Relaxed structures: Zr2TiS6

One point defect at a time was put into Zr2TiS6: Ti vacancy; Zr vacancy; Cu interstitial. The perfect cell has 36 atoms. Its lattice was held, and the atoms relaxed.

Zr2TiS6 (P-3m1), relaxed in r2SCAN+D3(BJ):
{"group": "P-3m1", "cell": {"a": 3.592, "c": 17.341}, "sites": [["S", "2d", "1/3", "2/3", 0.2449], ["S", "2d", "1/3", "2/3", 0.5848], ["S", "2d", "1/3", "2/3", 0.9236], ["Ti", "1a", 0, 0, 0], ["Zr", "2c", 0, 0, 0.3301]]}

Zr2TiS6 (P-3m1), relaxed in rVV10:
{"group": "P-3m1", "cell": {"a": 3.626, "c": 17.342}, "sites": [["S", "2d", "1/3", "2/3", 0.0775], ["S", "2d", "1/3", "2/3", 0.4163], ["S", "2d", "1/3", "2/3", 0.756], ["Ti", "1a", 0, 0, 0], ["Zr", "2c", 0, 0, 0.3302]]}

A neutral Ti vacancy in Zr2TiS6 (P-3m1), 36-atom cell, spin-polarized, relaxed in r2SCAN+D3(BJ):
{"group": "P-3m1", "cell": {"a": 7.185, "c": 17.341}, "sites": [["S", "2d", "1/3", "2/3", 0.2423], ["S", "2d", "1/3", "2/3", 0.5869], ["S", "2d", "1/3", "2/3", 0.921], ["S", "6i", 0.1666, 0.3332, 0.4129], ["S", "6i", 0.1668, 0.3336, 0.7575], ["S", "6i", 0.1736, 0.3471, 0.0722], ["Ti", "3e", 0, 0.5, 0], ["Zr", "2c", 0, 0, 0.3273], ["Zr", "6i", 0.0001, 0.5001, 0.6722]]}

A neutral Ti vacancy in Zr2TiS6 (P-3m1), 36-atom cell, spin-polarized, relaxed in rVV10:
{"group": "P-3m1", "cell": {"a": 7.253, "c": 17.342}, "sites": [["S", "2d", "1/3", "2/3", 0.2417], ["S", "2d", "1/3", "2/3", 0.5854], ["S", "2d", "1/3", "2/3", 0.9199], ["S", "6i", 0.1666, 0.3332, 0.4144], ["S", "6i", 0.1668, 0.3337, 0.7581], ["S", "6i", 0.1735, 0.347, 0.0733], ["Ti", "3e", 0, 0.5, 0], ["Zr", "2c", 0, 0, 0.3276], ["Zr", "6i", 0.0001, 0.5001, 0.6718]]}

A neutral Zr vacancy in Zr2TiS6 (P-3m1), 36-atom cell, spin-polarized, relaxed in r2SCAN+D3(BJ):
{"group": "P3m1", "cell": {"a": 7.185, "c": 17.341}, "sites": [["S", "1b", "1/3", "2/3", 0.2463], ["S", "1b", "1/3", "2/3", 0.5849], ["S", "1b", "1/3", "2/3", 0.9198], ["S", "1c", "2/3", "1/3", 0.0732], ["S", "1c", "2/3", "1/3", 0.4171], ["S", "1c", "2/3", "1/3", 0.7584], ["S", "3d", 0.1666, 0.3331, 0.4168], ["S", "3d", 0.1668, 0.3336, 0.0733], ["S", "3d", 0.167, 0.334, 0.7539], ["S", "3d", 0.3332, 0.1666, 0.9205], ["S", "3d", 0.3334, 0.1667, 0.59], ["S", "3d", 0.3335, 0.1668, 0.2462], ["Ti", "1a", 0, 0, 0.9951], ["Ti", "3d", 0.001, 0.5005, 0.9972], ["Zr", "1a", 0, 0, 0.3318], ["Zr", "3d", 0.0001, 0.5, 0.3319], ["Zr", "3d", 0.5001, 0.0001, 0.6713]]}

A neutral Zr vacancy in Zr2TiS6 (P-3m1), 36-atom cell, spin-polarized, relaxed in rVV10:
{"group": "P3m1", "cell": {"a": 7.253, "c": 17.342}, "sites": [["S", "1b", "1/3", "2/3", 0.2455], ["S", "1b", "1/3", "2/3", 0.5836], ["S", "1b", "1/3", "2/3", 0.9189], ["S", "1c", "2/3", "1/3", 0.0744], ["S", "1c", "2/3", "1/3", 0.4184], ["S", "1c", "2/3", "1/3", 0.7589], ["S", "3d", 0.1664, 0.3329, 0.418], ["S", "3d", 0.1665, 0.333, 0.0747], ["S", "3d", 0.1667, 0.3333, 0.7542], ["S", "3d", 0.3325, 0.1662, 0.5886], ["S", "3d", 0.3337, 0.1669, 0.2454], ["S", "3d", 0.3344, 0.1672, 0.9198], ["Ti", "1a", 0, 0, 0.9892], ["Ti", "3d", 0.0054, 0.5027, 0.9996], ["Zr", "1a", 0, 0, 0.3318], ["Zr", "3d", 0.0001, 0.5001, 0.3322], ["Zr", "3d", 0.5001, 0.0002, 0.6708]]}

A neutral Cu interstitial in Zr2TiS6 (P-3m1), 36-atom cell, relaxed in r2SCAN+D3(BJ):
{"group": "P-3m1", "cell": {"a": 7.185, "c": 17.341}, "sites": [["Cu", "1b", 0, 0, 0.5], ["S", "2d", "1/3", "2/3", 0.2475], ["S", "2d", "1/3", "2/3", 0.5823], ["S", "2d", "1/3", "2/3", 0.9234], ["S", "6i", 0.1637, 0.3275, 0.4169], ["S", "6i", 0.1667, 0.3334, 0.0766], ["S", "6i", 0.1689, 0.3379, 0.7556], ["Ti", "1a", 0, 0, 0], ["Ti", "3e", 0, 0.5, 0], ["Zr", "2c", 0, 0, 0.3238], ["Zr", "6i", 0.0018, 0.5009, 0.6684]]}

A neutral Cu interstitial in Zr2TiS6 (P-3m1), 36-atom cell, relaxed in rVV10:
{"group": "P-3m1", "cell": {"a": 7.253, "c": 17.342}, "sites": [["Cu", "1b", 0, 0, 0.5], ["S", "2d", "1/3", "2/3", 0.2446], ["S", "2d", "1/3", "2/3", 0.583], ["S", "2d", "1/3", "2/3", 0.9224], ["S", "6i", 0.1648, 0.3296, 0.4162], ["S", "6i", 0.1667, 0.3335, 0.0776], ["S", "6i", 0.1685, 0.337, 0.7583], ["Ti", "1a", 0, 0, 0], ["Ti", "3e", 0, 0.5, 0], ["Zr", "2c", 0, 0, 0.3224], ["Zr", "6i", 0.0019, 0.501, 0.6702]]}
